CuGa2AsSe2 (Cmc21)

The starting structure is a calculated one from the Alexandria database (agm004751358).

HSE06: hybrid DFT (our DFT code), gave the structure
r2SCAN: meta-GGA DFT (our DFT code), relaxed for itself
r2SCAN+SOC: meta-GGA DFT (our DFT code), at the HSE06 geometry
MACE-MPA-0: machine-learned potential, relaxed for itself

Computing times, on virtual CPUs of a shared AMD EPYC server
Method | k-points | One run
HSE06 (our DFT code) | 4×4×4 | 2.6 min on 4 CPUs
r2SCAN (our DFT code) | 4×4×4 | 62 s on 2 CPUs
r2SCAN+SOC (our DFT code) | 4×4×4 | 2 min on 4 CPUs
HSEsol (VASP) | 3×3×2 | not given
MACE-MPA-0 | n/a | under 1 s on 1 CPU
One run is the wall time to compute the 12-atom cell from scratch, at fixed geometry with those k-points, plus any analysis of its bands, orbitals and charges, which differs between methods.

Property | Method and value
Band gap (eV) | HSE06 gives 0.83, r2SCAN gives 0.38, r2SCAN+SOC gives 0.35
Formation energy (eV/atom) | HSE06 gives −0.466, r2SCAN gives −0.437, MACE-MPA-0 gives −0.348
Volume per atom (Å³) | HSE06 gives 22.76, r2SCAN gives 22.48, MACE-MPA-0 gives 23.13
Bulk modulus (GPa) | MACE-MPA-0 gives 51
Harmonic-mean electron mass (m_e) | r2SCAN gives 0.068, r2SCAN+SOC gives 0.066
Harmonic-mean hole mass (m_e) | r2SCAN+SOC gives 1.44
Shear modulus (GPa) | MACE-MPA-0 gives 19
Debye temperature from elasticity (K) | MACE-MPA-0 gives 225
Highest TO phonon at Γ (cm⁻¹) | MACE-MPA-0 gives 237

In HSE06 the gap is indirect.

At 0 K, PBEsol in our DFT code finds no imaginary vibration at the zone centre.

The crystal is orthorhombic, Cmc21 (No. 36), with a = 11.977 Å, b = 6.900 Å, c = 6.610 Å. Its sites are Cu 4a (0, 0.169, 0.000); Ga 8b (0.3446, 0.175, 0.015); As 4a (0, 0.150, 0.643); Se 8b (0.1688, 0.335, 0.135). Ga has 1 As at 2.37 and 3 Se at 2.48 to 2.52 Å; Cu has 2 As at 2.37 to 2.40 and 2 Se at 2.49 Å.